Relaxed structures: Si2GeSn

The amount of Bi in Si2GeSn was varied, by putting it in place of one Sn atom (next to 3 Ge and 1 Si) in cells of 32 and 16 atoms. In each cell the atoms and the lattice relaxed.

Si2GeSn (P3m1), relaxed in r2SCAN (VASP):
{"group": "P3m1", "cell": {"a": 4.074, "c": 13.459}, "sites": [["Ge", "1a", 0, 0, 0.0773], ["Ge", "1a", 0, 0, 0.8957], ["Si", "1a", 0, 0, 0.6098], ["Si", "1b", "1/3", "2/3", 0.3455], ["Si", "1c", "2/3", "1/3", 0.6626], ["Si", "1c", "2/3", "1/3", 0.8397], ["Sn", "1a", 0, 0, 0.4165], ["Sn", "1b", "1/3", "2/3", 0.1529]]}

Si2GeSn (P3m1), relaxed in LDA (GPAW):
{"group": "P3m1", "cell": {"a": 4.032, "c": 13.321}, "sites": [["Ge", "1a", 0, 0, 0.0769], ["Ge", "1a", 0, 0, 0.8948], ["Si", "1a", 0, 0, 0.6104], ["Si", "1b", "1/3", "2/3", 0.3456], ["Si", "1c", "2/3", "1/3", 0.6619], ["Si", "1c", "2/3", "1/3", 0.8393], ["Sn", "1a", 0, 0, 0.4174], ["Sn", "1b", "1/3", "2/3", 0.1535]]}

Si2GeSn (P3m1), relaxed in PBE (CP2K):
{"group": "P3m1", "cell": {"a": 4.116, "c": 13.602}, "sites": [["Ge", "1a", 0, 0, 0.0766], ["Ge", "1a", 0, 0, 0.8941], ["Si", "1a", 0, 0, 0.6111], ["Si", "1b", "1/3", "2/3", 0.3463], ["Si", "1c", "2/3", "1/3", 0.6626], ["Si", "1c", "2/3", "1/3", 0.8384], ["Sn", "1a", 0, 0, 0.4174], ["Sn", "1b", "1/3", "2/3", 0.1534]]}

Bi substituting for Sn (next to 3 Ge and 1 Si) in Si2GeSn (P3m1), 12.5% Bi, relaxed in r2SCAN (VASP):
{"group": "P3m1", "cell": {"a": 8.177, "c": 13.459}, "sites": [["Bi", "1a", 0, 0, 0.1526], ["Ge", "1b", "1/3", "2/3", 0.0744], ["Ge", "1b", "1/3", "2/3", 0.8923], ["Ge", "3d", 0.3327, 0.1664, 0.8913], ["Ge", "3d", 0.3475, 0.1738, 0.0737], ["Si", "1a", 0, 0, 0.3536], ["Si", "1b", "1/3", "2/3", 0.6125], ["Si", "1c", "2/3", "1/3", 0.6621], ["Si", "1c", "2/3", "1/3", 0.8385], ["Si", "3d", 0.0013, 0.5007, 0.3472], ["Si", "3d", 0.1666, 0.3332, 0.6619], ["Si", "3d", 0.1669, 0.3338, 0.8383], ["Si", "3d", 0.3333, 0.1667, 0.6123], ["Sn", "1b", "1/3", "2/3", 0.4194], ["Sn", "3d", 0.0049, 0.5024, 0.1548], ["Sn", "3d", 0.3366, 0.1683, 0.4187]]}

Bi substituting for Sn (next to 3 Ge and 1 Si) in Si2GeSn (P3m1), 12.5% Bi, relaxed in LDA (GPAW):
{"group": "P3m1", "cell": {"a": 8.1, "c": 13.306}, "sites": [["Bi", "1a", 0, 0, 0.1524], ["Ge", "1b", "1/3", "2/3", 0.074], ["Ge", "1b", "1/3", "2/3", 0.8914], ["Ge", "3d", 0.3327, 0.1663, 0.891], ["Ge", "3d", 0.3485, 0.1742, 0.074], ["Si", "1a", 0, 0, 0.3533], ["Si", "1b", "1/3", "2/3", 0.6131], ["Si", "1c", "2/3", "1/3", 0.6615], ["Si", "1c", "2/3", "1/3", 0.8387], ["Si", "3d", 0.0017, 0.5009, 0.3474], ["Si", "3d", 0.1665, 0.333, 0.6613], ["Si", "3d", 0.1668, 0.3336, 0.8384], ["Si", "3d", 0.3332, 0.1666, 0.6124], ["Sn", "1b", "1/3", "2/3", 0.4202], ["Sn", "3d", 0.0056, 0.5028, 0.1552], ["Sn", "3d", 0.3366, 0.1683, 0.4188]]}

Bi substituting for Sn (next to 3 Ge and 1 Si) in Si2GeSn (P3m1), 12.5% Bi, relaxed in PBE (CP2K):
{"group": "P3m1", "cell": {"a": 8.261, "c": 13.606}, "sites": [["Bi", "1a", 0, 0, 0.1524], ["Ge", "1b", "1/3", "2/3", 0.0736], ["Ge", "1b", "1/3", "2/3", 0.8906], ["Ge", "3d", 0.3329, 0.1664, 0.8902], ["Ge", "3d", 0.3486, 0.1743, 0.0734], ["Si", "1a", 0, 0, 0.3534], ["Si", "1b", "1/3", "2/3", 0.6137], ["Si", "1c", "2/3", "1/3", 0.662], ["Si", "1c", "2/3", "1/3", 0.8374], ["Si", "3d", 0.0015, 0.5007, 0.3481], ["Si", "3d", 0.1665, 0.333, 0.6621], ["Si", "3d", 0.1668, 0.3336, 0.8374], ["Si", "3d", 0.3332, 0.1666, 0.6131], ["Sn", "1b", "1/3", "2/3", 0.4203], ["Sn", "3d", 0.0056, 0.5028, 0.1554], ["Sn", "3d", 0.3362, 0.1681, 0.4192]]}

Bi substituting for Sn (next to 3 Ge and 1 Si) in Si2GeSn (P3m1), 25% Bi, relaxed in r2SCAN (VASP):
16
Lattice="4.0756 0 0 -2.0378 3.5295 0 0 0 27.5549" pbc="T T T"
Ge 0 0 0.794
Bi 0 2.353 2.143
Si 0 2.353 5.048
Sn 0 0 5.982
Si 0 0 8.593
Si 2.038 1.177 9.29
Si 2.038 1.177 11.674
Ge 0 0 12.43
Ge 0 0 14.874
Sn 0 2.353 15.895
Si 0 2.353 18.487
Sn 0 0 19.444
Si 0 0 22.047
Si 2.038 1.177 22.745
Si 2.038 1.177 25.127
Ge 0 0 25.868

Bi substituting for Sn (next to 3 Ge and 1 Si) in Si2GeSn (P3m1), 25% Bi, relaxed in LDA (GPAW):
16
Lattice="4.0432 0 0 -2.0216 3.5016 0 0 0 27.0816" pbc="T T T"
Ge 0 0 0.835
Bi 0 2.334 2.157
Si 0 2.334 4.915
Sn 0 0 5.842
Si 0 0 8.422
Si 2.022 1.167 9.08
Si 2.022 1.167 11.443
Ge 0 0 12.175
Ge 0 0 14.603
Sn 0 2.334 15.619
Si 0 2.334 18.18
Sn 0 0 19.131
Si 0 0 21.706
Si 2.022 1.167 22.371
Si 2.022 1.167 24.732
Ge 0 0 25.442

Bi substituting for Sn (next to 3 Ge and 1 Si) in Si2GeSn (P3m1), 25% Bi, relaxed in PBE (CP2K):
16
Lattice="4.1187 0 0 -2.0594 3.5669 0 0 0 27.8109" pbc="T T T"
Ge 0 0 0.831
Bi 0 2.378 2.206
Si 0 2.378 5.079
Sn 0 0 6.032
Si 0 0 8.676
Si 2.059 1.189 9.361
Si 2.059 1.189 11.754
Ge 0 0 12.512
Ge 0 0 14.995
Sn 0 2.378 16.044
Si 0 2.378 18.667
Sn 0 0 19.636
Si 0 0 22.273
Si 2.059 1.189 22.965
Si 2.059 1.189 25.356
Ge 0 0 26.1
